Relaxed structures: Li2TiSiO5

In Li2TiSiO5, one Ti atom in 4 was replaced by Zr or Bi. All runs used one cell of 36 atoms, in which the atoms and the lattice relaxed.

Li2TiSiO5 (P4/nmm), relaxed in PBEsol (VASP):
{"group": "P4/nmm", "origin": 2, "cell": {"a": 6.434, "c": 4.388}, "sites": [["Li", "4e", 0, 0, 0.5], ["O", "2c", 0.25, 0.25, 0.7072], ["O", "8i", 0.0439, 0.75, 0.7807], ["Si", "2a", 0.25, 0.75, 0], ["Ti", "2c", 0.25, 0.25, 0.0975]]}

Zr substituting for Ti in Li2TiSiO5 (P4/nmm), 1 in 4, relaxed in PBEsol (VASP):
{"group": "I4mm", "cell": {"a": 9.212, "c": 8.726}, "sites": [["Li", "8d", 0, 0.2345, 0.0066], ["Li", "8d", 0, 0.2674, 0.494], ["O", "2a", 0, 0, 0.0909], ["O", "2a", 0, 0, 0.5952], ["O", "4b", 0, 0.5, 0.3969], ["O", "8c", 0.144, 0.144, 0.8557], ["O", "8c", 0.1546, 0.1546, 0.3655], ["O", "16e", 0.1457, 0.3525, 0.1416], ["Si", "8c", 0.2468, 0.2468, 0.7493], ["Ti", "2a", 0, 0, 0.7928], ["Ti", "4b", 0, 0.5, 0.2006], ["Zr", "2a", 0, 0, 0.309]]}

Bi substituting for Ti in Li2TiSiO5 (P4/nmm), 1 in 4, spin-polarized, relaxed in PBEsol (VASP):
{"group": "I4mm", "cell": {"a": 9.22, "c": 8.929}, "sites": [["Bi", "2a", 0, 0, 0.2991], ["Li", "8d", 0, 0.233, 0.0028], ["Li", "8d", 0, 0.2662, 0.4976], ["O", "2a", 0, 0, 0.068], ["O", "2a", 0, 0, 0.5972], ["O", "4b", 0, 0.5, 0.3947], ["O", "8c", 0.1433, 0.1433, 0.8521], ["O", "8c", 0.1606, 0.1606, 0.3733], ["O", "16e", 0.1447, 0.3514, 0.1438], ["Si", "8c", 0.246, 0.246, 0.749], ["Ti", "2a", 0, 0, 0.7902], ["Ti", "4b", 0, 0.5, 0.2034]]}
